Relaxed structures: UCuO4

Films of UCuO4 were cut with (001) or (010) faces. Each has the bulk's composition, and bare surfaces. The in-plane lattice was held at the bulk's, and all atoms relaxed.

UCuO4 (P21/c), relaxed in r2SCAN (VASP):
{"group": "P2_1/c", "cell": {"a": 5.44, "b": 4.982, "c": 6.228, "beta": 112.17}, "sites": [["Cu", "2a", 0, 0, 0], ["O", "4e", 0.1841, 0.7097, 0.9197], ["O", "4e", 0.3343, 0.1803, 0.1591], ["U", "2d", 0.5, 0, 0.5]]}

UCuO4 (P21/c), relaxed in PBEsol (VASP):
{"group": "P2_1/c", "cell": {"a": 5.436, "b": 4.971, "c": 6.191, "beta": 112.65}, "sites": [["Cu", "2a", 0, 0, 0], ["O", "4e", 0.1835, 0.7124, 0.9193], ["O", "4e", 0.3347, 0.1822, 0.1584], ["U", "2d", 0.5, 0, 0.5]]}

The (001) surface of UCuO4 (P21/c), 11.4 Å film, relaxed in r2SCAN (VASP):
24
Lattice="5.4392 0 0 0 4.9824 0 0 0 23.3822" pbc="T T F"
O 2.659 3.492 6.744
O 5.369 3.978 6.932
Cu 4.166 2.567 7.435
U 1.508 4.948 7.412
O 3.036 1.051 7.8
O 0.261 1.578 8.207
O 1.538 4.094 9.417
O 4.201 3.463 9.784
U 0.321 2.458 10.247
Cu 3.035 4.942 10.285
O 1.878 1.461 10.719
O 4.529 0.846 11.144
O 0.382 3.337 12.239
O 3.033 3.952 12.663
Cu 1.875 2.451 13.097
U 4.59 4.949 13.135
O 0.71 0.971 13.598
O 3.373 1.603 13.965
O 4.65 4.069 15.176
O 1.875 3.542 15.582
Cu 0.745 0.075 15.947
U 3.403 2.457 15.97
O 4.981 1.487 16.451
O 2.252 1.001 16.639

The (001) surface of UCuO4 (P21/c), 11.4 Å film, relaxed in PBEsol (VASP):
24
Lattice="5.4365 0 0 0 4.9714 0 0 0 23.3822" pbc="T T F"
O 2.669 3.495 6.787
O 5.369 3.955 6.975
Cu 4.168 2.565 7.474
U 1.508 4.938 7.451
O 3.034 1.068 7.809
O 0.259 1.566 8.235
O 1.539 4.076 9.436
O 4.197 3.467 9.807
U 0.321 2.451 10.259
Cu 3.036 4.929 10.298
O 1.879 1.44 10.718
O 4.528 0.849 11.148
O 0.381 3.335 12.234
O 3.029 3.926 12.665
Cu 1.873 2.444 13.084
U 4.587 4.937 13.123
O 0.712 0.981 13.576
O 3.369 1.59 13.946
O 4.65 4.052 15.148
O 1.874 3.554 15.574
Cu 0.74 0.079 15.909
U 3.4 2.452 15.931
O 4.976 1.469 16.407
O 2.239 1.009 16.596

The (010) surface of UCuO4 (P21/c), 9.9 Å film, relaxed in r2SCAN (VASP):
24
Lattice="6.2281 0.0347 0 -2.0793 5.0261 0 0 0 22.5713" pbc="T T F"
O -1.156 4.015 6.485
O 3.604 1.549 6.69
U 5.124 2.534 7.525
Cu 3.105 0.029 7.623
O 0.778 3.331 8.309
O 5.386 0.965 8.602
O 2.184 0.947 9.083
O 3.843 3.404 9.181
U 2.031 2.583 10.027
Cu 6.199 0.072 10.065
O 0.243 1.748 10.919
O 1.858 4.199 11.036
O -1.256 4.182 11.535
O 3.357 1.765 11.652
Cu 3.085 0.055 12.506
U 5.145 2.6 12.545
O 0.729 3.386 13.391
O 5.298 0.964 13.488
O 2.271 0.947 13.969
O 3.892 3.348 14.262
Cu 6.219 0.046 14.948
U 2.01 2.516 15.046
O 0.49 1.531 15.881
O 1.958 4.032 16.086

The (010) surface of UCuO4 (P21/c), 9.9 Å film, relaxed in PBEsol (VASP):
24
Lattice="6.1917 0.0008 0 -2.0945 5.0168 0 0 0 22.5713" pbc="T T F"
O -1.135 4.004 6.47
O 3.569 1.514 6.681
U 5.078 2.498 7.535
Cu 3.064 0.008 7.616
O 0.756 3.311 8.323
O 5.343 0.936 8.622
O 2.159 0.929 9.068
O 3.808 3.369 9.166
U 2.004 2.562 10.027
Cu 6.162 0.039 10.069
O 0.229 1.744 10.935
O 1.833 4.174 11.05
O -1.263 4.173 11.521
O 3.325 1.745 11.637
Cu 3.066 0.039 12.502
U 5.1 2.562 12.544
O 0.712 3.369 13.405
O 5.255 0.93 13.504
O 2.247 0.935 13.949
O 3.852 3.311 14.248
Cu 6.16 0.008 14.956
U 1.982 2.498 15.036
O 0.473 1.514 15.891
O 1.96 4.005 16.101
